Mg2Hg3STe4 (Cm)

This crystal was built from Mg2Cd3STe4 (Cm; itself made from CdTe by substitution) by replacing Cd by Hg.

How was it computed?
PBE: plane-wave DFT (VASP), gave the structure
HSE06@PBE: hybrid DFT (GPAW), at the PBE geometry
PET-MAD-S 1.6: machine-learned potential, relaxed for itself

Computing times, on virtual CPUs of a shared server
Method | k-points | One run
PBE (VASP) | 6×6×6 | not given
SCAN (VASP) | 6×6×6 | not given
HSE06@PBE (GPAW) | 3×3×3 | 12 min on 4 CPUs
PET-MAD-S 1.6 | n/a | under 1 s on 1 CPU
One run is the wall time to compute the 10-atom cell from scratch, at fixed geometry with those k-points, plus any analysis of its bands, orbitals and charges, which differs between methods.

Spin-orbit coupling is left out of the properties listed below, though the crystal holds Hg and Te. The formation energy's elemental references include the S8 molecule.

Where are the atoms?
The crystal is monoclinic (Cm). Its primitive cell in POSCAR format:
Mg2Hg3STe4
1.0
-4.5631 0 0
2.2816 7.5366 -0.0054
2.2816 1.994 -9.6949
Mg S Hg Te
2 1 3 4
Direct
0.9928 0.9968 0.9888
0.3794 0.1901 0.5688
0.81 0.1567 0.4634
0.6184 0.8283 0.4085
0.1963 0.5877 0.8049
0.8086 0.3927 0.2246
0.3966 0.9594 0.8339
0.0073 0.7646 0.25
0.5897 0.5364 0.643
0.2008 0.3374 0.0641

What does the calculation predict?
Property | PBE | HSE06@PBE | PET-MAD-S 1.6
Band gap (eV) | 0.23 | 0.91 | n/a
Formation energy (eV/atom) | −0.469 | n/a | −0.595
Volume per atom (Å³) | 33.34 | n/a | 32.44
Bulk modulus (GPa) | n/a | n/a | 40

The PBE gap is so narrow that the bands may be crossed or inverted.

What is known of its stability?
At 0 K, PET-MAD-S 1.6 finds no imaginary vibration in a supercell of 40 atoms.